Relaxed structures: Ti3Pt3Ge2Si

Films of Ti3Pt3Ge2Si with (100) faces were cut to different thicknesses. Each has the bulk's composition, and bare surfaces. Indices refer to the conventional cell of the ordered crystal (Imm2). On the cubic axes of the simpler crystal in which Si and Ge aren't told apart, (100) is of the type {110}. The in-plane lattice was held at the bulk's, and all atoms relaxed.

The (100) surface of Ti3Pt3Ge2Si (Imm2), 4.2 Å film, relaxed in r2SCAN:
18
Lattice="12.5615 0 0 0 5.9218 0 0 0 15.0825" pbc="T T F"
Ge 4.201 5.843 6.36
Ge 8.36 5.843 6.36
Pt 2.093 1.447 6.544
Pt 10.468 1.447 6.544
Pt 6.281 1.542 6.555
Ti 4.158 3.011 6.586
Ti 8.404 3.011 6.586
Si 0 0.085 6.663
Ti 0 2.938 6.71
Si 6.281 3.046 8.419
Ti 6.281 5.899 8.372
Ti 2.123 0.05 8.496
Ti 10.438 0.05 8.496
Pt 4.188 4.408 8.538
Pt 8.374 4.408 8.538
Pt 0 4.503 8.527
Ge 2.079 2.882 8.723
Ge 10.482 2.882 8.723

The (100) surface of Ti3Pt3Ge2Si (Imm2), 4.2 Å film, relaxed in PBEsol:
18
Lattice="12.5029 0 0 0 5.8945 0 0 0 15.0825" pbc="T T F"
Ge 4.194 5.823 6.363
Ge 8.309 5.823 6.363
Pt 2.101 1.434 6.542
Pt 10.402 1.434 6.542
Pt 6.251 1.528 6.585
Ti 4.133 2.989 6.583
Ti 8.37 2.989 6.583
Si 0 0.144 6.719
Ti 0 2.886 6.708
Si 6.251 3.091 8.363
Ti 6.251 5.834 8.374
Ti 2.119 0.042 8.5
Ti 10.384 0.042 8.5
Pt 4.15 4.381 8.54
Pt 8.353 4.381 8.54
Pt 0 4.476 8.497
Ge 2.057 2.876 8.719
Ge 10.446 2.876 8.719

The (100) surface of Ti3Pt3Ge2Si (Imm2), 6.2 Å film, relaxed in r2SCAN:
27
Lattice="12.5615 0 0 0 5.9218 0 0 0 17.165" pbc="T T F"
Ge 4.19 5.903 6.422
Ge 8.371 5.903 6.422
Ti 0 2.971 6.498
Ti 4.193 2.976 6.487
Ti 8.369 2.976 6.487
Si 0 0.154 6.636
Pt 2.071 1.483 6.621
Pt 10.491 1.483 6.621
Pt 6.281 1.532 6.654
Ge 2.091 2.986 8.583
Si 6.281 2.957 8.583
Ge 10.47 2.986 8.583
Pt 4.235 4.319 8.583
Pt 8.327 4.319 8.583
Pt 0 4.434 8.583
Ti 2.146 5.847 8.583
Ti 6.281 5.85 8.583
Ti 10.416 5.847 8.583
Si 0 0.154 10.529
Pt 2.071 1.483 10.544
Pt 6.281 1.532 10.511
Pt 10.491 1.483 10.544
Ti 0 2.971 10.667
Ti 4.193 2.976 10.678
Ti 8.369 2.976 10.678
Ge 4.19 5.903 10.743
Ge 8.371 5.903 10.743

The (100) surface of Ti3Pt3Ge2Si (Imm2), 6.2 Å film, relaxed in PBEsol:
27
Lattice="12.5029 0 0 0 5.8945 0 0 0 17.165" pbc="T T F"
Ge 4.173 5.891 6.443
Ge 8.33 5.891 6.443
Ti 0 2.944 6.516
Ti 4.173 2.949 6.5
Ti 8.33 2.949 6.5
Pt 2.068 1.473 6.617
Pt 10.435 1.473 6.617
Si 0 0.183 6.67
Pt 6.251 1.515 6.652
Si 6.251 2.934 8.583
Ge 2.077 2.967 8.583
Ge 10.426 2.967 8.583
Pt 4.215 4.302 8.583
Pt 8.288 4.302 8.583
Pt 0 4.431 8.583
Ti 2.142 5.817 8.583
Ti 6.251 5.82 8.583
Ti 10.361 5.817 8.583
Si 0 0.183 10.495
Pt 2.068 1.473 10.548
Pt 6.251 1.515 10.513
Pt 10.435 1.473 10.548
Ti 0 2.944 10.649
Ti 4.173 2.949 10.665
Ti 8.33 2.949 10.665
Ge 4.173 5.891 10.722
Ge 8.33 5.891 10.722

The (100) surface of Ti3Pt3Ge2Si (Imm2), 8.3 Å film, relaxed in r2SCAN:
36
Lattice="12.5615 0 0 0 5.9218 0 0 0 19.2475" pbc="T T F"
Ge 4.187 5.901 6.423
Ge 8.374 5.901 6.423
Ti 0 2.991 6.502
Ti 4.182 3 6.508
Ti 8.379 3 6.508
Si 0 0.156 6.624
Pt 2.066 1.49 6.602
Pt 6.281 1.541 6.644
Pt 10.495 1.49 6.602
Ge 2.088 2.961 8.595
Si 6.281 2.958 8.582
Ge 10.473 2.961 8.595
Pt 4.228 4.36 8.595
Pt 8.333 4.36 8.595
Pt 0 4.453 8.581
Ti 2.115 5.867 8.556
Ti 6.281 5.884 8.551
Ti 10.446 5.867 8.556
Ge 4.192 0 10.653
Ge 8.369 0 10.653
Pt 2.053 1.399 10.652
Pt 10.509 1.399 10.652
Pt 6.281 1.492 10.667
Ti 0 2.923 10.696
Ti 4.166 2.906 10.692
Ti 8.396 2.906 10.692
Si 0 5.919 10.665
Si 6.281 3.117 12.623
Pt 0 4.502 12.603
Pt 4.215 4.451 12.645
Pt 8.347 4.451 12.645
Ti 2.099 0.039 12.739
Ti 6.281 0.03 12.746
Ti 10.463 0.039 12.739
Ge 2.094 2.94 12.825
Ge 10.468 2.94 12.825

The (100) surface of Ti3Pt3Ge2Si (Imm2), 8.3 Å film, relaxed in PBEsol:
36
Lattice="12.5029 0 0 0 5.8945 0 0 0 19.2475" pbc="T T F"
Ge 4.17 0.01 6.459
Ge 8.333 0.01 6.459
Ti 0 2.965 6.512
Ti 4.165 2.966 6.52
Ti 8.338 2.966 6.52
Pt 2.059 1.482 6.61
Pt 10.444 1.482 6.61
Si 0 0.176 6.663
Pt 6.251 1.527 6.652
Ge 2.077 2.945 8.603
Si 6.251 2.937 8.591
Ge 10.426 2.945 8.603
Pt 4.208 4.339 8.59
Pt 8.295 4.339 8.59
Pt 0 4.434 8.577
Ti 2.108 5.838 8.569
Ti 10.395 5.838 8.569
Ti 6.251 5.852 8.569
Ge 4.175 5.892 10.644
Ge 8.328 5.892 10.644
Pt 2.043 1.391 10.658
Pt 10.46 1.391 10.658
Pt 6.251 1.487 10.67
Ti 0 2.904 10.678
Ti 4.143 2.891 10.679
Ti 8.36 2.891 10.679
Si 0 5.884 10.657
Si 6.251 3.123 12.585
Pt 4.192 4.429 12.637
Pt 8.311 4.429 12.637
Pt 0 4.475 12.596
Ti 2.087 0.019 12.728
Ti 6.251 0.018 12.735
Ti 10.416 0.019 12.728
Ge 2.082 2.957 12.788
Ge 10.421 2.957 12.788
